Crystal record: GaBAl6N8 (Pm)

This crystal was built from GaAl3N4 (Pm; itself made from AlN by substitution) by replacing 50% of the Ga by B in an ordered pattern.

Method
The geometry is from PBEsol (VASP, 520 eV cutoff) under symmetry constraints. Single-point runs followed with the hybrid HSE06@PBE (GPAW). Values from the machine-learned potential PET-OMAD-S follow a separate relaxation.

Computing times, on virtual CPUs of a shared Intel Xeon server
Method | k-points | One run
PBEsol (VASP) | 5×9×3 | not given
r2SCAN (GPAW) | 5×9×3 | 5.7 min on 8 CPUs
HSE06@PBE (GPAW) | 3×5×2 | 2.4 min on 4 CPUs
PET-OMAD-S | n/a | under 1 s on 1 CPU
One run is the wall time to compute the 16-atom cell from scratch, at fixed geometry with those k-points, plus any analysis of its bands, orbitals and charges, which differs between methods.

A machine-learned potential finds that this structure, once disturbed, distorts and gains at least 31 meV per atom.

Structure
The crystal is monoclinic (Pm). Its primitive cell in POSCAR format:
GaBAl6N8
1.0
5.3045 0 -0.0157
0 3.0674 0
-0.0291 0 9.8302
N Al B Ga
8 6 1 1
Direct
0.1787 0 0.4381
0.329 0.5 0.18
0.1618 0 0.919
0.3098 0.5 0.7043
0.6587 0.5 0.4424
0.8339 0 0.1887
0.6673 0.5 0.941
0.8698 0 0.7031
0.1689 0 0.2472
0.3283 0.5 0.5096
0.3288 0.5 0.9859
0.6628 0.5 0.2473
0.6726 0.5 0.7525
0.8346 0 0.9967
0.1522 0 0.76
0.8428 0 0.5044

Stability
At 0 K, PBEsol finds it unstable, with imaginary vibration at the zone centre (down to 267i cm⁻¹).

Properties
Property | PBEsol | HSE06@PBE | PET-OMAD-S
Band gap (eV) | 3.74 | 5.14 | n/a
Formation energy (eV/atom) | −1.265 | n/a | −1.246
Volume per atom (Å³) | 10.00 | n/a | 10.00
Harmonic-mean electron mass (m_e) | 0.337 | n/a | n/a

In PBEsol the gap is direct; the valence edge is mainly N p.